Computed properties of LiTe2O6 (Fd-3m)

This crystal was modelled from CsSe2O6 (R-3m; itself made from CsTe2O6 by substitution) by replacing Se by Te, then replacing Cs by K, then replacing K by Li.

Structure relaxed by PBE in our DFT code. Relaxed separately: the machine-learned potential SevenNet-0, r2SCAN (our DFT code) and PBEsol (GPAW).

Computing times, on virtual CPUs of a shared Intel Xeon (Granite Rapids) server
Method | k-points | One run
PBE (our DFT code) | 5×5×5 | 43 s on 1 CPU
PBEsol (GPAW) | 5×5×5 | not given
r2SCAN (our DFT code) | 5×5×5 | 33 s on 1 CPU
SevenNet-0 | n/a | under 1 s on 1 CPU
One run is the wall time to compute the 18-atom cell from scratch, at fixed geometry with those k-points, plus any analysis of its bands, orbitals and charges, which differs between methods.

A machine-learned potential finds that this structure, once disturbed, distorts and gains at least 98 meV per atom. The density of states is a broadened average over interpolated bands, and can be 20% or more from the value at the Fermi level itself.

Property | Method and value
Formation energy (eV/atom) | PBE gives −0.932, SevenNet-0 gives −1.020
Volume per atom (Å³) | PBE gives 15.89, SevenNet-0 gives 15.72, r2SCAN gives 15.41, PBEsol gives 15.28
Density of states within 0.4 eV of E_F (states/eV per atom) | PBE gives 0.08, r2SCAN gives 0.06, PBEsol gives 0.07
Highest phonon at Γ (cm⁻¹) | PBE gives 563, SevenNet-0 gives 558

It has no band gap in PBE, and the states at the Fermi level are mainly O p and Te s.

At 0 K, PBE finds it unstable, with imaginary vibration at the zone centre (down to 180i cm⁻¹).

Cubic, Fd-3m (No. 227, origin choice 1), with a = 10.458 Å
O 48f (0, 0, 0.1973)
Te 16c (0.1250, 0.1250, 0.1250)
Li 8b (0, 0, 1/2)